MnCoPd2Ni8 (P-1)

This crystal was derived from CoPdNi4 (C2/m; itself made from Ni by substitution) by replacing 50% of the Co by Mn in an ordered pattern.

Structure relaxed by PBEsol in our DFT code. Also run on that structure: the hybrid HSE06 (our DFT code). Relaxed separately: the machine-learned potential SevenNet-l3i5.

Computing times, on virtual CPUs of a shared AMD EPYC server
Method | k-points | One run
PBEsol (our DFT code) | 8×7×7 | 2.2 min on 4 CPUs
r2SCAN (VASP) | 8×7×7 | not given
HSE06 (our DFT code) | 8×7×7 | 4.8 min on 16 CPUs
HSEsol (our DFT code) | 8×7×7 | 4.7 min on 16 CPUs
SevenNet-l3i5 | n/a | under 1 s on 1 CPU
One run is the wall time to compute the 12-atom cell from scratch, at fixed geometry with those k-points, plus any analysis of its bands, orbitals and charges, which differs between methods.

The formation energy's elemental references include antiferromagnetic fcc Mn. HSE06 tends to make a metal's bands too wide and its moments too large, so a GGA is often nearer to measurement. Bulk MnCoPd2Ni8 was computed with parallel spins. At its relaxed geometry under PBEsol, the lower of two antiparallel starts ends about 20 meV per magnetic atom higher, and no other order was tried.

The crystal is triclinic (P-1). Its primitive cell in extended XYZ format, in Å:
12
Lattice="-0.0007 -5.0894 -0.0002 5.42 1.2731 -0.0027 -1.1902 -2.5446 4.9368" pbc="T T T"
Mn -0.001 -3.817 0
Co 0 -1.272 0
Ni 1.462 -5.099 1.63
Ni 1.464 -2.535 1.615
Ni 2.767 -3.806 3.304
Ni 2.766 -1.281 3.319
Ni 0.856 -5.079 4.159
Ni 0.844 -2.554 4.161
Ni 3.373 -3.827 0.775
Ni 3.386 -1.262 0.773
Pd 4.818 -2.544 2.481
Pd -0.589 -1.272 2.453

Property | Method and value
Formation energy (eV/atom) | PBEsol gives 0.026, SevenNet-l3i5 gives 0.027
Spin moment per atom (μB) | PBEsol gives 0.89, HSE06 gives 1.11
Volume per atom (Å³) | PBEsol gives 11.35, SevenNet-l3i5 gives 11.76
Bulk modulus (GPa) | PBEsol gives 211, SevenNet-l3i5 gives 168

It has no band gap in PBEsol, and the states at the Fermi level are mainly Ni d. It has none in HSE06 or HSEsol either.

At 0 K, PBEsol finds no imaginary vibration at the zone centre. In PBEsol it is unstable against its elements.